Relaxed structures: Sb2SeTe2

Sheets with different numbers of (0001) layers were taken from layered Sb2SeTe2, stacked as in the bulk. Each sheet stands free in vacuum, and its atoms and in-plane lattice relaxed.

Sb2SeTe2 (R3m), relaxed in PBE+D3(BJ) (GPAW):
{"group": "R3m", "cell": {"a": 4.188, "c": 28.992}, "sites": [["Sb", "3a", 0, 0, 0.4038], ["Sb", "3a", 0, 0, 0.599], ["Se", "3a", 0, 0, 0.7884], ["Te", "3a", 0, 0, 0.003], ["Te", "3a", 0, 0, 0.2058]]}

A sheet of Sb2SeTe2 (R3m), 1 layer, relaxed in PBE+D3(BJ) (GPAW):
5
Lattice="4.1507 0 0 -2.0754 3.5947 0 0 0 20.2452" pbc="T T F"
Te 0 2.396 6.482
Sb 2.075 1.198 8.246
Te 0 0 10.266
Sb 0 2.396 12.288
Se 2.075 1.198 13.759

A sheet of Sb2SeTe2 (R3m), 2 layers, relaxed in PBE+D3(BJ) (GPAW):
10
Lattice="4.1652 0 0 -2.0826 3.6072 0 0 0 29.9432" pbc="T T F"
Te 0 2.405 6.458
Sb 2.083 1.202 8.21
Te 0 0 10.228
Sb 0 2.405 12.229
Se 2.083 1.202 13.72
Te 0 0 16.227
Sb 0 2.405 17.99
Te 2.083 1.202 20.003
Sb 0 0 22.023
Se 0 2.405 23.481

A sheet of Sb2SeTe2 (R3m), 3 layers, relaxed in PBE+D3(BJ) (GPAW):
15
Lattice="4.1713 0 0 -2.0857 3.6125 0 0 0 39.6411" pbc="T T F"
Te 0 2.408 6.453
Sb 2.086 1.204 8.2
Te 0 0 10.218
Sb 0 2.408 12.212
Se 2.086 1.204 13.701
Te 0 0 16.193
Sb 0 2.408 17.948
Te 2.086 1.204 19.968
Sb 0 0 21.965
Se 0 2.408 23.449
Te 2.086 1.204 25.944
Sb 0 0 27.704
Te 0 2.408 29.715
Sb 2.086 1.204 31.732
Se 0 0 33.188
